Hexagonal RuWP2 from first principles

RuWP2 was built from NiWP2 (P63/mmc) by replacing Ni by Ru.

r2SCAN: meta-GGA DFT, gave the structure
HSE06: hybrid DFT, relaxed for itself
PBEsol: plane-wave DFT, relaxed for itself

Computing times, on virtual CPUs of a shared AMD EPYC server
Method | k-points | One run
r2SCAN | 13×13×4 | 53 s on 1 CPU
PBEsol | 13×13×4 | 26 s on 1 CPU
r2SCAN+rVV10 | 13×13×4 | 27 s on 1 CPU
HSE06 | 11×11×3 | 30 s on 6 CPUs
PBEsol+DMFT (w2dynamics) | 16×16×4 | not given
One run is the wall time to compute the 8-atom cell from scratch, at fixed geometry with those k-points, plus any analysis of its bands, orbitals and charges, which differs between methods. DMFT's k-points and times are for primitive cells, which can have fewer atoms, and one run covers its bands and all the iterations of its loop.

A machine-learned potential finds that this structure, once disturbed, distorts and gains at least 10 meV per atom. The formation energy's elemental references include orthorhombic P. HSE06 tends to make a metal's bands too wide and its moments too large, so a GGA is often nearer to measurement. The density of states is a broadened average over interpolated bands, and can be 20% or more from the value at the Fermi level itself.

Formation energy (eV/atom): r2SCAN gives −0.444, HSE06 gives −0.504, PBEsol gives −0.478
Volume per atom (Å³): r2SCAN gives 14.29, HSE06 gives 14.06, PBEsol gives 14.06
Bulk modulus (GPa): HSE06 gives 253, PBEsol gives 248
Density of states at E_F (states/eV per atom): r2SCAN gives 0.44, HSE06 gives 0.31, PBEsol gives 0.48
Shear modulus (GPa): HSE06 gives 105, PBEsol gives 101

It has no band gap in r2SCAN, and the states at the Fermi level are mainly Ru d. It has none in HSE06 either. The machine-learned potential PET-OMat-S disagrees on the shear modulus, giving 56 GPa. Dynamical mean-field theory (PBEsol+DMFT in w2dynamics; U = 4.7 eV and J = 0.62 eV on Ru d; a static U of 2 eV on P p) describes the paramagnet at 600 K. Such results depend on U and J, and some true Mott insulators stay metals. The paramagnet is a Fermi liquid. It has a mass enhancement of 1.1 and no large unscreened d moment.

At 0 K, PBEsol finds no imaginary vibration at the zone centre, though the machine-learned potential PET-OMat-S finds it unstable, with imaginary vibration in a supercell of 32 atoms (down to 136i cm⁻¹).

data_RuWP2
_symmetry_space_group_name_H-M 'P63/mmc'
_symmetry_Int_Tables_number 194
_cell_length_a 3.336
_cell_length_b 3.336
_cell_length_c 11.865
_cell_angle_alpha 90
_cell_angle_beta 90
_cell_angle_gamma 120
loop_
_atom_site_label
_atom_site_fract_x
_atom_site_fract_y
_atom_site_fract_z
P1 0.3333 0.6667 0.1209
Ru1 0 0 0
W1 0 0 0.25